Relaxed structures: RhCo

One point defect at a time was put into RhCo: Co vacancy; Rh-on-Co antisite; N interstitial. The perfect cell has 36 atoms. Its lattice was held, and the atoms relaxed.

A neutral Co vacancy in RhCo (P-6m2), 36-atom cell, spin-polarized, relaxed in PBE:
{"group": "P-6m2", "cell": {"a": 7.973, "c": 8.406}, "sites": [["Co", "1b", 0, 0, 0.5], ["Co", "1c", "1/3", "2/3", 0], ["Co", "1d", "1/3", "2/3", 0.5], ["Co", "1e", "2/3", "1/3", 0], ["Co", "1f", "2/3", "1/3", 0.5], ["Co", "6l", 0.0028, 0.3395, 0], ["Co", "6m", 0.0022, 0.3311, 0.5], ["Rh", "6n", 0.1097, 0.2193, 0.2467], ["Rh", "6n", 0.1113, 0.5557, 0.2518], ["Rh", "6n", 0.4434, 0.2217, 0.2495]]}

A neutral Rh-on-Co antisite in RhCo (P-6m2), 36-atom cell, spin-polarized, relaxed in PBE:
{"group": "P-6m2", "cell": {"a": 7.973, "c": 8.406}, "sites": [["Co", "1b", 0, 0, 0.5], ["Co", "1c", "1/3", "2/3", 0], ["Co", "1d", "1/3", "2/3", 0.5], ["Co", "1e", "2/3", "1/3", 0], ["Co", "1f", "2/3", "1/3", 0.5], ["Co", "6l", 0.0005, 0.3372, 0], ["Co", "6m", 0.3339, 0.0003, 0.5], ["Rh", "1a", 0, 0, 0], ["Rh", "6n", 0.1109, 0.5554, 0.2508], ["Rh", "6n", 0.1122, 0.2244, 0.2531], ["Rh", "6n", 0.4447, 0.2223, 0.2501]]}

A neutral N interstitial in RhCo (P-6m2), 36-atom cell, spin-polarized, relaxed in PBE:
{"group": "P3m1", "cell": {"a": 7.973, "c": 8.406}, "sites": [["Co", "3d", 0.1102, 0.5551, 0.5018], ["Co", "3d", 0.1125, 0.5563, 0.0007], ["Co", "3d", 0.1127, 0.2253, 0.5019], ["Co", "3d", 0.1196, 0.2392, 0.9964], ["Co", "3d", 0.446, 0.223, 0.502], ["Co", "3d", 0.4517, 0.2259, 0.9995], ["N", "1a", 0, 0, 0.0957], ["Rh", "3d", 0.2224, 0.1112, 0.7482], ["Rh", "3d", 0.223, 0.446, 0.7489], ["Rh", "3d", 0.2243, 0.4486, 0.2536], ["Rh", "3d", 0.2284, 0.1142, 0.2545], ["Rh", "3d", 0.5554, 0.1109, 0.2517], ["Rh", "3d", 0.5556, 0.1113, 0.7506]]}
